Relaxed structures: InHI

In InHI, every In atom was replaced by Al or Ga. Each began in the structure of InHI, and the atoms and the lattice relaxed within its symmetry.

InHI (Immm), relaxed in PBEsol:
{"group": "Immm", "cell": {"a": 4.717, "b": 4.821, "c": 15.124}, "sites": [["H", "4e", 0.0816, 0.5, 0.5], ["I", "4i", 0, 0, 0.1593], ["In", "4i", 0, 0, 0.3696]]}

AlHI (Immm), relaxed in PBEsol:
{"group": "Immm", "cell": {"a": 4.499, "b": 4.541, "c": 13.858}, "sites": [["Al", "4i", 0, 0, 0.376], ["H", "4e", 0.0862, 0.5, 0.5], ["I", "4i", 0, 0, 0.158]]}

AlHI (Immm), relaxed in r2SCAN (doubtful: it relaxed to a cell whose proportions differ from the given one's by over 8%):
{"group": "Immm", "cell": {"a": 4.655, "b": 4.73, "c": 17.331}, "sites": [["Al", "4i", 0, 0, 0.3417], ["H", "4e", 0.0799, 0.5, 0.5], ["I", "4i", 0, 0, 0.1716]]}

GaHI (Immm), relaxed in r2SCAN:
{"group": "Immm", "cell": {"a": 4.651, "b": 4.712, "c": 17.425}, "sites": [["Ga", "4i", 0, 0, 0.34], ["H", "4g", 0, 0.421, 0], ["I", "4i", 0, 0, 0.1692]]}

AlHI (Immm), held on the lattice of InHI, relaxed in PBEsol:
{"group": "Immm", "cell": {"a": 4.717, "b": 4.822, "c": 15.124}, "sites": [["Al", "4i", 0, 0, 0.3543], ["H", "4e", 0.0813, 0.5, 0.5], ["I", "4i", 0, 0, 0.1617]]}

AlHI (Immm), held on the lattice of InHI, relaxed in r2SCAN (doubtful: it relaxed to a cell whose proportions differ from the given one's by over 8%):
{"group": "Immm", "cell": {"a": 4.853, "b": 4.955, "c": 16.904}, "sites": [["Al", "4i", 0, 0, 0.3412], ["H", "4e", 0.0767, 0.5, 0.5], ["I", "4i", 0, 0, 0.1701]]}
